Relaxed structures: Ta2W3Ge5Si5

A uniaxial stress strained Ta2W3Ge5Si5 along [010]. Positive strain is tensile. Indices refer to the conventional cell of the ordered crystal (Cm). The atoms and the rest of the lattice relaxed, so that the only stress is the imposed one.

Ta2W3Ge5Si5 (Cm), -1.2% uniaxial strain along [010], relaxed in PBEsol:
{"group": "Cm", "cell": {"a": 8.119, "b": 4.589, "c": 12.272, "beta": 109.29}, "sites": [["Ge", "2a", 0.0361, 0.5, 0.4033], ["Ge", "2a", 0.0673, 0, 0.7988], ["Ge", "2a", 0.2648, 0, 0.1988], ["Ge", "2a", 0.3662, 0.5, 0.4033], ["Ge", "2a", 0.4334, 0.5, 0.1991], ["Si", "2a", 0.138, 0, 0.6009], ["Si", "2a", 0.162, 0.5, 0.995], ["Si", "2a", 0.2346, 0.5, 0.7982], ["Si", "2a", 0.3354, 0, 0.9975], ["Si", "2a", 0.4645, 0, 0.6031], ["Ta", "2a", 0.0989, 0.5, 0.1978], ["Ta", "2a", 0.4972, 0.5, 0.9968], ["W", "2a", 0.203, 0, 0.406], ["W", "2a", 0.2992, 0.5, 0.6032], ["W", "2a", 0.3994, 0, 0.7982]]}

Ta2W3Ge5Si5 (Cm), -2.4% uniaxial strain along [010], relaxed in PBEsol:
{"group": "Cm", "cell": {"a": 8.143, "b": 4.533, "c": 12.282, "beta": 109.34}, "sites": [["Ge", "2a", 0.036, 0.5, 0.4032], ["Ge", "2a", 0.0675, 0, 0.7989], ["Ge", "2a", 0.265, 0, 0.1986], ["Ge", "2a", 0.3662, 0.5, 0.4032], ["Ge", "2a", 0.433, 0.5, 0.199], ["Si", "2a", 0.1379, 0, 0.6008], ["Si", "2a", 0.1626, 0.5, 0.995], ["Si", "2a", 0.2348, 0.5, 0.7983], ["Si", "2a", 0.3349, 0, 0.9977], ["Si", "2a", 0.4646, 0, 0.6031], ["Ta", "2a", 0.0989, 0.5, 0.1979], ["Ta", "2a", 0.4972, 0.5, 0.9968], ["W", "2a", 0.203, 0, 0.406], ["W", "2a", 0.2992, 0.5, 0.6032], ["W", "2a", 0.3993, 0, 0.7982]]}

Ta2W3Ge5Si5 (Cm), -3.6% uniaxial strain along [010], relaxed in PBEsol:
{"group": "Cm", "cell": {"a": 8.17, "b": 4.477, "c": 12.292, "beta": 109.38}, "sites": [["Ge", "2a", 0.0359, 0.5, 0.4032], ["Ge", "2a", 0.0678, 0, 0.799], ["Ge", "2a", 0.2653, 0, 0.1985], ["Ge", "2a", 0.3662, 0.5, 0.4031], ["Ge", "2a", 0.4325, 0.5, 0.1988], ["Si", "2a", 0.1377, 0, 0.6008], ["Si", "2a", 0.1632, 0.5, 0.9951], ["Si", "2a", 0.235, 0.5, 0.7984], ["Si", "2a", 0.3343, 0, 0.9978], ["Si", "2a", 0.4648, 0, 0.6031], ["Ta", "2a", 0.0989, 0.5, 0.198], ["Ta", "2a", 0.4971, 0.5, 0.9967], ["W", "2a", 0.203, 0, 0.4061], ["W", "2a", 0.2992, 0.5, 0.6032], ["W", "2a", 0.3992, 0, 0.7982]]}

Ta2W3Ge5Si5 (Cm), -3.6% uniaxial strain along [010], other dimensions held, relaxed in PBEsol:
{"group": "Cm", "cell": {"a": 8.098, "b": 4.477, "c": 12.263, "beta": 109.25}, "sites": [["Ge", "2a", 0.0356, 0.5, 0.4031], ["Ge", "2a", 0.0679, 0, 0.7991], ["Ge", "2a", 0.2654, 0, 0.1985], ["Ge", "2a", 0.3664, 0.5, 0.403], ["Ge", "2a", 0.4325, 0.5, 0.1988], ["Si", "2a", 0.1372, 0, 0.6008], ["Si", "2a", 0.1632, 0.5, 0.9951], ["Si", "2a", 0.2345, 0.5, 0.7984], ["Si", "2a", 0.3343, 0, 0.9978], ["Si", "2a", 0.4652, 0, 0.6031], ["Ta", "2a", 0.099, 0.5, 0.198], ["Ta", "2a", 0.4972, 0.5, 0.9968], ["W", "2a", 0.2029, 0, 0.406], ["W", "2a", 0.2993, 0.5, 0.6032], ["W", "2a", 0.3993, 0, 0.7982]]}
